Relaxed structures: Ge3Si2

One point defect at a time was put into Ge3Si2: Si-on-Ge antisite (next to 4 Ge); Ge interstitial. The perfect cell has 30 atoms. Its lattice was held, and the atoms relaxed.

A neutral Si-on-Ge antisite (next to 4 Ge) in Ge3Si2 (I41/amd), 30-atom cell, relaxed in r2SCAN (VASP):
{"group": "F222", "cell": {"a": 5.577, "b": 16.73, "c": 27.807}, "sites": [["Ge", "4b", 0, 0, 0.5], ["Ge", "8f", 0, 0.1665, 0], ["Ge", "8g", 0, 0, 0.3017], ["Ge", "8h", 0.25, 0.25, 0.5518], ["Ge", "8i", 0.25, 0.0837, 0.25], ["Ge", "16k", 0.0039, 0.168, 0.8008], ["Ge", "16k", 0.25, 0.0832, 0.0518], ["Si", "4d", 0.25, 0.25, 0.75], ["Si", "8g", 0, 0, 0.1016], ["Si", "8h", 0.25, 0.25, 0.1493], ["Si", "16k", 0.0008, 0.1667, 0.3985], ["Si", "16k", 0.25, 0.0838, 0.649]]}

A neutral Si-on-Ge antisite (next to 4 Ge) in Ge3Si2 (I41/amd), 30-atom cell, relaxed in PBEsol (GPAW):
{"group": "F222", "cell": {"a": 5.59, "b": 16.769, "c": 27.828}, "sites": [["Ge", "4d", 0.25, 0.25, 0.75], ["Ge", "8f", 0, 0.1663, 0.5], ["Ge", "8g", 0, 0, 0.1982], ["Ge", "8h", 0.25, 0.25, 0.5517], ["Ge", "8i", 0.25, 0.0835, 0.25], ["Ge", "16k", 0, 0.1668, 0.3018], ["Ge", "16k", 0.2461, 0.0821, 0.0508], ["Si", "4a", 0, 0, 0], ["Si", "8g", 0, 0, 0.3992], ["Si", "8h", 0.25, 0.25, 0.1483], ["Si", "16k", 0, 0.1662, 0.899], ["Si", "16k", 0.2492, 0.0833, 0.6485]]}

A neutral Ge interstitial in Ge3Si2 (I41/amd), 30-atom cell, relaxed in r2SCAN (VASP):
31
Lattice="3.9432 3.9432 0 3.9432 -7.8864 0 1.9716 1.9716 -13.9037" pbc="T T T"
Ge 5.938 -2.011 -13.88
Ge 5.906 1.928 -13.867
Ge 5.931 5.871 -13.886
Ge 5.967 -3.99 -12.471
Ge 5.946 -0.029 -12.47
Ge 5.954 3.908 -12.462
Si 3.994 0.001 -11.116
Si 7.929 -0.021 -11.129
Si 3.989 3.913 -11.101
Si 4.061 -1.971 -9.862
Si 7.91 -1.99 -9.827
Si 4.021 1.954 -9.781
Ge 6.079 1.894 -8.504
Ge 1.998 1.995 -8.464
Ge 5.97 -2.025 -8.426
Ge 1.891 -0.051 -7.095
Ge 5.914 -3.97 -6.959
Ge 6.026 -0.059 -7.017
Ge 4.058 1.192 -6.414
Ge 3.967 -3.957 -5.508
Ge 7.878 -3.894 -5.484
Ge 2.796 -0.127 -4.635
Si 3.967 -5.878 -4.094
Si 3.973 -2.102 -4.024
Si 4.003 2.041 -4.03
Si 5.957 -2.024 -2.768
Si 1.985 1.905 -2.784
Si 2.017 -2.119 -2.708
Ge 5.936 -4.001 -1.405
Ge 1.979 -0.075 -1.406
Ge 5.899 -0.107 -1.345

A neutral Ge interstitial in Ge3Si2 (I41/amd), 30-atom cell, relaxed in PBEsol (GPAW):
31
Lattice="3.9524 3.9524 0 3.9524 -7.9048 0 1.9762 1.9762 -13.9141" pbc="T T T"
Ge 5.96 -2.018 -13.888
Ge 2 1.931 -13.904
Ge 5.921 1.934 -13.876
Ge 5.989 -4.007 -12.48
Ge 5.961 -0.032 -12.476
Ge 5.968 3.918 -12.469
Si 4.002 0 -11.118
Si 7.952 -0.029 -11.137
Si 4 3.912 -11.099
Si 4.079 -1.984 -9.876
Si 7.923 -2.001 -9.836
Si 4.037 1.949 -9.778
Ge 6.102 1.848 -8.507
Ge 1.999 1.974 -8.472
Ge 5.983 -2.042 -8.424
Ge 1.889 -0.094 -7.101
Ge 5.916 -4.002 -6.966
Ge 5.986 -0.087 -6.979
Ge 4.029 1.27 -6.456
Ge 3.964 -3.952 -5.513
Ge 7.885 -3.884 -5.484
Ge 2.757 -0.09 -4.631
Si 3.991 -5.872 -4.088
Si 4.001 -2.067 -4.052
Si 4.04 2.055 -4.03
Si 5.979 -2.023 -2.779
Si 2.007 1.918 -2.79
Si 2.051 -2.124 -2.718
Ge 5.954 -4.004 -1.41
Ge 1.994 -0.076 -1.419
Ge 5.92 -0.107 -1.343
